Relaxed structures: Y2Si2O7

In Y2Si2O7, every Y atom was replaced by Al, Sc or In. Each began in the structure of Y2Si2O7, and the atoms and the lattice relaxed within its symmetry.

Y2Si2O7 (P21/c), relaxed in r2SCAN (VASP):
{"group": "P2_1/c", "cell": {"a": 4.704, "b": 10.85, "c": 5.594, "beta": 96.08}, "sites": [["O", "2a", 0, 0, 0], ["O", "4e", 0.1179, 0.702, 0.7512], ["O", "4e", 0.2945, 0.0513, 0.6347], ["O", "4e", 0.3772, 0.1822, 0.0403], ["Si", "4e", 0.1404, 0.1118, 0.8566], ["Y", "4e", 0.3881, 0.6507, 0.0926]]}

Al2Si2O7 (P21/c), relaxed in PBEsol (VASP):
{"group": "P2_1/c", "cell": {"a": 4.751, "b": 9.319, "c": 5.354, "beta": 103.6}, "sites": [["Al", "4e", 0.3449, 0.6867, 0.1531], ["O", "2a", 0, 0, 0], ["O", "4e", 0.1051, 0.7116, 0.8183], ["O", "4e", 0.3008, 0.0005, 0.6515], ["O", "4e", 0.4127, 0.2051, 0.0015], ["Si", "4e", 0.1545, 0.1009, 0.8278]]}

Sc2Si2O7 (P21/c), relaxed in r2SCAN (VASP):
{"group": "P2_1/c", "cell": {"a": 4.686, "b": 10.204, "c": 5.303, "beta": 96.7}, "sites": [["O", "2a", 0, 0, 0], ["O", "4e", 0.1257, 0.7089, 0.7688], ["O", "4e", 0.2988, 0.047, 0.6208], ["O", "4e", 0.3813, 0.1872, 0.044], ["Sc", "4e", 0.3957, 0.6527, 0.0915], ["Si", "4e", 0.1387, 0.1149, 0.8467]]}

Sc2Si2O7 (P21/c), relaxed in PBEsol (VASP):
{"group": "P2_1/c", "cell": {"a": 4.695, "b": 10.172, "c": 5.277, "beta": 96.56}, "sites": [["O", "2a", 0, 0, 0], ["O", "4e", 0.1283, 0.7101, 0.7719], ["O", "4e", 0.3004, 0.0469, 0.6187], ["O", "4e", 0.3805, 0.1889, 0.0456], ["Sc", "4e", 0.3962, 0.6524, 0.0927], ["Si", "4e", 0.1382, 0.1162, 0.8452]]}

In2Si2O7 (P21/c), relaxed in r2SCAN (VASP):
{"group": "P2_1/c", "cell": {"a": 4.708, "b": 10.359, "c": 5.416, "beta": 97.0}, "sites": [["In", "4e", 0.3926, 0.6522, 0.0918], ["O", "2a", 0, 0, 0], ["O", "4e", 0.1166, 0.7082, 0.7655], ["O", "4e", 0.2929, 0.046, 0.6241], ["O", "4e", 0.384, 0.1839, 0.0406], ["Si", "4e", 0.1398, 0.1124, 0.8497]]}

In2Si2O7 (P21/c), relaxed in PBEsol (VASP):
{"group": "P2_1/c", "cell": {"a": 4.72, "b": 10.349, "c": 5.417, "beta": 96.89}, "sites": [["In", "4e", 0.3922, 0.6521, 0.0921], ["O", "2a", 0, 0, 0], ["O", "4e", 0.117, 0.7096, 0.7675], ["O", "4e", 0.293, 0.046, 0.6221], ["O", "4e", 0.3842, 0.1849, 0.0415], ["Si", "4e", 0.1398, 0.1132, 0.849]]}

In2Si2O7 (P21/c), held on the lattice of Y2Si2O7, relaxed in r2SCAN (VASP):
{"group": "P2_1/c", "cell": {"a": 4.704, "b": 10.85, "c": 5.594, "beta": 96.08}, "sites": [["In", "4e", 0.4007, 0.6535, 0.0902], ["O", "2a", 0, 0, 0], ["O", "4e", 0.1229, 0.6994, 0.7655], ["O", "4e", 0.3019, 0.0426, 0.6371], ["O", "4e", 0.3749, 0.1846, 0.0377], ["Si", "4e", 0.1384, 0.1094, 0.8517]]}

In2Si2O7 (P21/c), held on the lattice of Y2Si2O7, relaxed in PBEsol (VASP):
{"group": "P2_1/c", "cell": {"a": 4.71, "b": 10.814, "c": 5.569, "beta": 95.98}, "sites": [["In", "4e", 0.4001, 0.6532, 0.0904], ["O", "2a", 0, 0, 0], ["O", "4e", 0.1235, 0.7014, 0.7664], ["O", "4e", 0.3015, 0.043, 0.6341], ["O", "4e", 0.3755, 0.1856, 0.0394], ["Si", "4e", 0.1383, 0.1105, 0.8511]]}
